Computed properties of PbGe2SSe2 (Imm2)

This crystal was derived from SnGe2SSe2 (Imm2; itself made from GeSe by substitution) by replacing Sn by Pb.

VASP relaxed the cell in r2SCAN, with PBE PAW potentials (S, Ge_d, Se, Pb_d), a 500 eV cutoff, Gaussian smearing of 0.1 eV. That geometry also served for the hybrid HSE06 (VASP). A copy was also relaxed with PBEsol (GPAW).

Computing times, on virtual CPUs of a shared AMD EPYC server
Method | k-points | One run
r2SCAN (VASP) | 9×9×9 | not given
r2SCAN (GPAW) | 9×9×9 | 10 min on 8 CPUs
PBEsol (GPAW) | 9×9×9 | 2.5 min on 8 CPUs
r2SCAN+rVV10 (VASP) | 9×9×9 | not given
revPBE0 (VASP) | 4×4×4 | not given
HSE06 (VASP) | 8×8×8 | not given
One run is the wall time to compute the 6-atom cell from scratch, at fixed geometry with those k-points, plus any analysis of its bands, orbitals and charges, which differs between methods. HSE06 (VASP) takes its exact exchange from every second k-point along each axis. Semilocal runs correct the energies, forces and stresses of revPBE0 (VASP) for a coarse k-mesh, and a single run's time leaves them out.

A machine-learned potential finds that this structure, once disturbed, distorts and gains at least 22 meV per atom. Spin-orbit coupling is left out of the properties listed below, though the crystal holds Pb. The formation energy's elemental references include the S8 molecule.

The crystal is orthorhombic, Imm2 (No. 44), with a = 3.939 Å, b = 5.754 Å, c = 13.240 Å. Its sites are S 2b (0, 1/2, 0.0051); Ge 2a (0, 0, 0.0172), 2a (0, 0, 0.6713); Se 2b (1/2, 0, 0.1446), 2b (0, 1/2, 0.3021); Pb 2a (0, 0, 0.3597). Pb has 2 S at 2.75 and 2 Se at 2.98 Å.

At 0 K, the machine-learned potential MACE-MPA-0 finds it unstable, with imaginary vibration at the zone centre (down to 122i cm⁻¹).

Property | r2SCAN | HSE06 | PBEsol
Band gap (eV) | 0.50 | 0.73 | 0.00
Formation energy (eV/atom) | −0.294 | n/a | −0.314
Volume per atom (Å³) | 25.00 | n/a | 23.28
Harmonic-mean electron mass (m_e) | 0.183 | n/a | n/a
Harmonic-mean hole mass (m_e) | 0.22 | n/a | n/a

In r2SCAN the gap is direct; the valence edge is mainly Se p and Ge s; the conduction edge is mainly Ge p and Pb p. revPBE0 typically makes a semiconductor's gap 0.6 eV too wide. The hybrid revPBE0 in the program VASP disagrees on the band gap, giving 1.32 eV.